Magnetic moments of Li2AgNiO3 (Pm)

The starting structure is that of Li3CuO3 (P42/mnm), with Cu replaced by Ni, and the Li on one of its sites replaced by Ag.

VASP relaxed the atoms and the lattice in PBE+U, with PBE PAW potentials (Li_sv, O, Ni_pv, Ag), a 520 eV cutoff, Gaussian smearing of 0.05 eV, U = 6.2 eV on Ni d and 3×3×6 k-points along the computed cell's own vectors. The spins are collinear and spin–orbit coupling is left out, so no moment has an orbital part. An atom's moment is the part within a sphere round it, so the atoms' moments needn't add up to the cell's. In a test, such moments on V to Ni lay typically 0.2 to 0.4 μB from measured ordered moments. In a test, a search of spin orders like the one below ended with antiparallel spins for three in four known antiferromagnets, and with parallel ones for seven in eight ferromagnets.

Computing times, on virtual CPUs of a shared Intel Xeon server
Method | k-points | Work | Runs | Total CPU time
PBE+U (VASP) | 3×3×6 | 1 cell of 28 atoms, relaxed | 22 | 26 h
A total includes any relaxation, mostly from another method's geometry, and further runs for band edges, spin states, other properties or references, whose cells and meshes can differ.

The atoms moved far, or the cell changed much in shape, as it relaxed. So its bonds may not be those of the starting structure. The PBE+U formation energy is against the pure elements, each relaxed by the same method but with no U on Ni. It includes the fitted corrections of Wang et al. (2021) that the Materials Project uses: −0.687 eV for each O and −2.541 eV for each Ni. In a test on known compounds, such values lay typically 0.05 eV per atom from measured enthalpies, and over 0.18 in one case of ten. It doesn't show whether the crystal is stable against other compounds.

The crystal is monoclinic (Pm). Its 28-atom cell in POSCAR format:
Li2AgNiO3
1.0
8.4996 0.0042 0
0.0042 8.5716 0
0 0 4.2115
Li O Ni Ag
8 12 4 4
Direct
0.1203 0.6046 0.9983
0.1026 0.3969 0.4983
0.8905 0.621 0.4983
0.8942 0.393 0.9983
0.3829 0.1034 0.4983
0.6077 0.8939 0.4983
0.609 0.1158 0.9983
0.3988 0.8953 0.9983
0.6078 0.3958 0.9983
0.8904 0.8994 0.4983
0.3952 0.6152 0.9983
0.1074 0.1142 0.4983
0.3885 0.1424 0.9983
0.659 0.1141 0.4983
0.3542 0.8826 0.4983
0.6195 0.8409 0.9983
0.1105 0.643 0.4983
0.8813 0.3374 0.4983
0.145 0.3834 0.9983
0.8366 0.6128 0.9983
0.6233 0.6231 0.9983
0.1324 0.8702 0.4983
0.8783 0.126 0.4983
0.3667 0.3699 0.9983
0.3856 0.6173 0.4983
0.887 0.8876 0.9983
0.6057 0.3792 0.4983
0.1195 0.114 0.9983

Spin moments in μB, in the same order of atoms:
PBE+U: 0.00 0.00 0.00 0.00 0.00 0.00 0.00 0.00 0.00 0.00 0.00 −0.01 0.00 −0.10 0.09 −0.10 0.00 0.01 0.08 0.00 1.28 1.72 1.28 1.72 0.00 −0.01 0.00 0.00

Property | Method and value
Net spin moment of the 28-atom cell | PBE+U gives 6.00 μB
Formation energy | PBE+U gives −1.230 eV/atom
Volume | PBE+U gives 10.96 Å³ per atom

In PBE+U the state given has parallel spins, and no gap or one of under 0.1 eV. Its spins started with sizes of 3 μB on Ni. The crystal was first relaxed from a start with parallel spins, and two other patterns of signs were then tried at that geometry. The first state was taken further. The nearest other had no atom with a moment of 0.1 μB or more, with a net moment of 0.00 μB for this cell, and lay 6 meV per atom of Ni above it. So small a difference leaves the true order open. The same was done from low starting moments on Ni, which ended 29 meV per atom higher, with no moment on Ni. While the symmetry was kept, the lowest of these states had partly filled d levels and no gap. So it was relaxed again with no symmetry, which lets the d orbitals fill otherwise. That lowered it by 29 meV per atom, and gave the structure and values here. The orders weren't compared again. Any distortions of under 0.02 Å were then averaged out. The crystal started in the space group P42/mnm and ended in Pm. That change may belong to this one state at 0 K, and need not be seen in a sample.